Relaxed structures: BaAuSn

In BaAuSn, every Au atom was replaced by Cu, Ag, Pt or Hg. Each began in the structure of BaAuSn, and the atoms and the lattice relaxed within its symmetry.

BaAuSn (P-6m2), relaxed in OFR2 (VASP):
{"group": "P-6m2", "cell": {"a": 4.785, "c": 4.58}, "sites": [["Au", "1d", "1/3", "2/3", 0.5], ["Ba", "1a", 0, 0, 0], ["Sn", "1f", "2/3", "1/3", 0.5]]}

BaAuSn (P-6m2), relaxed in HSE06 (our DFT code):
{"group": "P-6m2", "cell": {"a": 4.932, "c": 4.354}, "sites": [["Au", "1d", "1/3", "2/3", 0.5], ["Ba", "1a", 0, 0, 0], ["Sn", "1f", "2/3", "1/3", 0.5]]}

BaAuSn (P-6m2), relaxed in WC (SIESTA):
{"group": "P-6m2", "cell": {"a": 4.889, "c": 4.217}, "sites": [["Au", "1d", "1/3", "2/3", 0.5], ["Ba", "1a", 0, 0, 0], ["Sn", "1f", "2/3", "1/3", 0.5]]}

BaCuSn (P-6m2), relaxed in LDA (VASP):
{"group": "P-6m2", "cell": {"a": 4.406, "c": 4.996}, "sites": [["Ba", "1a", 0, 0, 0], ["Cu", "1d", "1/3", "2/3", 0.5], ["Sn", "1f", "2/3", "1/3", 0.5]]}

BaCuSn (P-6m2), relaxed in OFR2 (VASP):
{"group": "P-6m2", "cell": {"a": 4.459, "c": 5.064}, "sites": [["Ba", "1a", 0, 0, 0], ["Cu", "1d", "1/3", "2/3", 0.5], ["Sn", "1f", "2/3", "1/3", 0.5]]}

BaCuSn (P-6m2), relaxed in WC (SIESTA):
{"group": "P-6m2", "cell": {"a": 4.485, "c": 4.947}, "sites": [["Ba", "1a", 0, 0, 0], ["Cu", "1d", "1/3", "2/3", 0.5], ["Sn", "1f", "2/3", "1/3", 0.5]]}

BaAgSn (P-6m2), unstable to distortion according to a learned potential, relaxed in PBEsol (our DFT code):
{"group": "P-6m2", "cell": {"a": 4.961, "c": 4.174}, "sites": [["Ag", "1d", "1/3", "2/3", 0.5], ["Ba", "1a", 0, 0, 0], ["Sn", "1f", "2/3", "1/3", 0.5]]}

BaAgSn (P-6m2), unstable to distortion according to a learned potential, relaxed in LDA (VASP):
{"group": "P-6m2", "cell": {"a": 4.915, "c": 4.094}, "sites": [["Ag", "1d", "1/3", "2/3", 0.5], ["Ba", "1a", 0, 0, 0], ["Sn", "1f", "2/3", "1/3", 0.5]]}

BaAgSn (P-6m2), unstable to distortion according to a learned potential, relaxed in OFR2 (VASP):
{"group": "P-6m2", "cell": {"a": 4.949, "c": 4.262}, "sites": [["Ag", "1d", "1/3", "2/3", 0.5], ["Ba", "1a", 0, 0, 0], ["Sn", "1f", "2/3", "1/3", 0.5]]}

BaAgSn (P-6m2), unstable to distortion according to a learned potential, relaxed in HSE06 (our DFT code):
{"group": "P-6m2", "cell": {"a": 5.089, "c": 4.158}, "sites": [["Ag", "1d", "1/3", "2/3", 0.5], ["Ba", "1a", 0, 0, 0], ["Sn", "1f", "2/3", "1/3", 0.5]]}

BaAgSn (P-6m2), unstable to distortion according to a learned potential, relaxed in WC (SIESTA):
{"group": "P-6m2", "cell": {"a": 4.96, "c": 4.166}, "sites": [["Ag", "1d", "1/3", "2/3", 0.5], ["Ba", "1a", 0, 0, 0], ["Sn", "1f", "2/3", "1/3", 0.5]]}

BaPtSn (P-6m2), relaxed in LDA (VASP):
{"group": "P-6m2", "cell": {"a": 4.584, "c": 4.589}, "sites": [["Ba", "1a", 0, 0, 0], ["Pt", "1d", "1/3", "2/3", 0.5], ["Sn", "1f", "2/3", "1/3", 0.5]]}

BaPtSn (P-6m2), relaxed in OFR2 (VASP):
{"group": "P-6m2", "cell": {"a": 4.605, "c": 4.728}, "sites": [["Ba", "1a", 0, 0, 0], ["Pt", "1d", "1/3", "2/3", 0.5], ["Sn", "1f", "2/3", "1/3", 0.5]]}

BaPtSn (P-6m2), relaxed in HSE06 (our DFT code):
{"group": "P-6m2", "cell": {"a": 4.612, "c": 4.883}, "sites": [["Ba", "1a", 0, 0, 0], ["Pt", "1d", "1/3", "2/3", 0.5], ["Sn", "1f", "2/3", "1/3", 0.5]]}

BaPtSn (P-6m2), relaxed in WC (SIESTA):
{"group": "P-6m2", "cell": {"a": 4.656, "c": 4.531}, "sites": [["Ba", "1a", 0, 0, 0], ["Pt", "1d", "1/3", "2/3", 0.5], ["Sn", "1f", "2/3", "1/3", 0.5]]}

BaHgSn (P-6m2), unstable to distortion according to a learned potential, relaxed in LDA (VASP):
{"group": "P-6m2", "cell": {"a": 4.781, "c": 4.868}, "sites": [["Ba", "1a", 0, 0, 0], ["Hg", "1d", "1/3", "2/3", 0.5], ["Sn", "1f", "2/3", "1/3", 0.5]]}

BaHgSn (P-6m2), unstable to distortion according to a learned potential, relaxed in r2SCAN (VASP):
{"group": "P-6m2", "cell": {"a": 4.885, "c": 5.022}, "sites": [["Ba", "1a", 0, 0, 0], ["Hg", "1d", "1/3", "2/3", 0.5], ["Sn", "1f", "2/3", "1/3", 0.5]]}

BaHgSn (P-6m2), unstable to distortion according to a learned potential, relaxed in OFR2 (VASP):
{"group": "P-6m2", "cell": {"a": 4.833, "c": 4.935}, "sites": [["Ba", "1a", 0, 0, 0], ["Hg", "1d", "1/3", "2/3", 0.5], ["Sn", "1f", "2/3", "1/3", 0.5]]}

BaHgSn (P-6m2), unstable to distortion according to a learned potential, relaxed in HSE06 (our DFT code):
{"group": "P-6m2", "cell": {"a": 4.884, "c": 5.029}, "sites": [["Ba", "1a", 0, 0, 0], ["Hg", "1d", "1/3", "2/3", 0.5], ["Sn", "1f", "2/3", "1/3", 0.5]]}

BaHgSn (P-6m2), unstable to distortion according to a learned potential, relaxed in WC (SIESTA):
{"group": "P-6m2", "cell": {"a": 4.801, "c": 4.814}, "sites": [["Ba", "1a", 0, 0, 0], ["Hg", "1d", "1/3", "2/3", 0.5], ["Sn", "1f", "2/3", "1/3", 0.5]]}

BaCuSn (P-6m2), held on the lattice of BaAuSn, relaxed in PBEsol (our DFT code):
{"group": "P-6m2", "cell": {"a": 4.858, "c": 4.321}, "sites": [["Ba", "1a", 0, 0, 0], ["Cu", "1d", "1/3", "2/3", 0.5], ["Sn", "1f", "2/3", "1/3", 0.5]]}

BaCuSn (P-6m2), held on the lattice of BaAuSn, relaxed in LDA (VASP):
{"group": "P-6m2", "cell": {"a": 4.835, "c": 4.199}, "sites": [["Ba", "1a", 0, 0, 0], ["Cu", "1d", "1/3", "2/3", 0.5], ["Sn", "1f", "2/3", "1/3", 0.5]]}

BaCuSn (P-6m2), held on the lattice of BaAuSn, relaxed in r2SCAN (VASP) (doubtful: it relaxed to a cell whose proportions differ from the given one's by over 8%):
{"group": "P-6m2", "cell": {"a": 4.816, "c": 4.706}, "sites": [["Ba", "1a", 0, 0, 0], ["Cu", "1d", "1/3", "2/3", 0.5], ["Sn", "1f", "2/3", "1/3", 0.5]]}

BaCuSn (P-6m2), held on the lattice of BaAuSn, relaxed in OFR2 (VASP):
{"group": "P-6m2", "cell": {"a": 4.785, "c": 4.58}, "sites": [["Ba", "1a", 0, 0, 0], ["Cu", "1d", "1/3", "2/3", 0.5], ["Sn", "1f", "2/3", "1/3", 0.5]]}

BaCuSn (P-6m2), held on the lattice of BaAuSn, relaxed in HSE06 (our DFT code):
{"group": "P-6m2", "cell": {"a": 4.937, "c": 4.337}, "sites": [["Ba", "1a", 0, 0, 0], ["Cu", "1d", "1/3", "2/3", 0.5], ["Sn", "1f", "2/3", "1/3", 0.5]]}

BaCuSn (P-6m2), held on the lattice of BaAuSn, relaxed in WC (SIESTA):
{"group": "P-6m2", "cell": {"a": 4.889, "c": 4.217}, "sites": [["Ba", "1a", 0, 0, 0], ["Cu", "1d", "1/3", "2/3", 0.5], ["Sn", "1f", "2/3", "1/3", 0.5]]}
